Relaxed structures: CdHgSe2

One point defect at a time was put into CdHgSe2: Hg-on-Cd antisite; F interstitial. The perfect cell has 32 atoms. Its lattice was held, and the atoms relaxed.

A neutral Hg-on-Cd antisite in CdHgSe2 (P-4m2), 32-atom cell, relaxed in PBEsol (GPAW):
{"group": "I-42m", "cell": {"a": 12.239, "c": 12.203}, "sites": [["Cd", "2a", 0, 0, 0], ["Cd", "4c", 0, 0.5, 0], ["Cd", "8i", 0.2498, 0.2498, 0.0001], ["Hg", "2b", 0, 0, 0.5], ["Hg", "16j", 0, 0.2504, 0.7506], ["Se", "8i", 0.1249, 0.1249, 0.877], ["Se", "8i", 0.126, 0.126, 0.3756], ["Se", "16j", 0.1247, 0.3747, 0.6228]]}

A neutral F interstitial in CdHgSe2 (P-4m2), 32-atom cell, relaxed in PBEsol (GPAW):
{"group": "Fmm2", "cell": {"a": 17.309, "b": 17.309, "c": 12.203}, "sites": [["Cd", "8c", 0, 0.1106, 0.6369], ["Cd", "8c", 0, 0.1267, 0.1232], ["Cd", "16e", 0.2491, 0.1258, 0.1231], ["F", "4a", 0, 0, 0.7399], ["Hg", "8d", 0.121, 0, 0.8688], ["Hg", "8d", 0.1289, 0, 0.3713], ["Hg", "16e", 0.1216, 0.2479, 0.379], ["Se", "4a", 0, 0, 0.0052], ["Se", "4a", 0, 0, 0.4864], ["Se", "8b", 0.25, 0.25, 0.4999], ["Se", "8c", 0, 0.2431, 0.5099], ["Se", "8d", 0.2483, 0, 0.0008], ["Se", "16e", 0.1248, 0.1256, 0.2465], ["Se", "16e", 0.1295, 0.1292, 0.7506]]}
